Crystal record: Ta2Ag3W3 (R-3m)

This crystal was built from W (Im-3m) by replacing 62.5% of the W by Mo in an ordered pattern, then replacing Mo by Ta, then replacing 60% of the Ta by Ag in an ordered pattern.

How was it computed?
PBE: plane-wave DFT (VASP), gave the structure
PET-OMat-S: machine-learned potential, relaxed for itself

Computing times, on virtual CPUs of a shared server
Method | k-points | One run
PBE (VASP) | 8×8×8 | not given
r2SCAN (Quantum ESPRESSO) | 8×8×8 | 10 min on 8 CPUs
PET-OMat-S | n/a | under 1 s on 1 CPU
One run is the wall time to compute the 8-atom cell from scratch, at fixed geometry with those k-points, plus any analysis of its bands, orbitals and charges, which differs between methods.

A machine-learned potential finds that this structure, once disturbed, distorts and gains at least 288 meV per atom. The density of states is a broadened average over interpolated bands, and can be 20% or more from the value at the Fermi level itself.

Where are the atoms?
The crystal is trigonal (R-3m). Its primitive cell in JSON:
{"lattice_angstrom": [[-3.2321, 3.2415, 3.2415], [3.2415, -3.2321, 3.2415], [3.2415, 3.2415, -3.2321]], "species": ["Ag", "Ag", "Ag", "W", "W", "W", "Ta", "Ta"], "fractional": [[0.0, 0.0, 0.0], [0.5, 0.0, 0.5], [0.5, 0.5, 0.0], [0.0, 0.0, 0.5], [0.0, 0.5, 0.0], [0.5, 0.5, 0.5], [0.0, 0.5, 0.5], [0.5, 0.0, 0.0]]}

What does the calculation predict?
Property | Method and value
Formation energy (eV/atom) | PBE gives 0.760, PET-OMat-S gives 0.741
Volume per atom (Å³) | PBE gives 17.03, PET-OMat-S gives 17.03
Density of states within 0.4 eV of E_F (states/eV per atom) | PBE gives 1.02

It has no band gap in PBE, and the states at the Fermi level are mainly W d and Ta d.

What is known of its stability?
At 0 K, PET-OMat-S finds it unstable against strain. In PBE it is unstable against its elements.